Relaxed structures: SrAsFeMnO6

In SrAsFeMnO6, every Mn atom was replaced by Cr, Sn or Re. Each began in the structure of SrAsFeMnO6, and the atoms and the lattice relaxed within its symmetry.

SrAsFeMnO6 (R3), spin-polarized, relaxed in PBE (VASP):
{"group": "R3", "cell": {"a": 5.527, "c": 13.987}, "sites": [["As", "3a", 0, 0, 0.1811], ["Fe", "3a", 0, 0, 0.5146], ["Mn", "3a", 0, 0, 0.9851], ["O", "9b", 0.0288, 0.5434, 0.7654], ["O", "9b", 0.1363, 0.3402, 0.5937], ["Sr", "3a", 0, 0, 0.7421]]}

SrAsFeReO6 (R3), held on the lattice of SrAsFeMnO6, spin-polarized, relaxed in PBE (VASP):
{"group": "R3", "cell": {"a": 5.527, "c": 13.987}, "sites": [["As", "3a", 0, 0, 0.8119], ["Fe", "3a", 0, 0, 0.4865], ["O", "9b", 0.0934, 0.3336, 0.0771], ["O", "9b", 0.1287, 0.7599, 0.567], ["Re", "3a", 0, 0, 0.01], ["Sr", "3a", 0, 0, 0.2593]]}
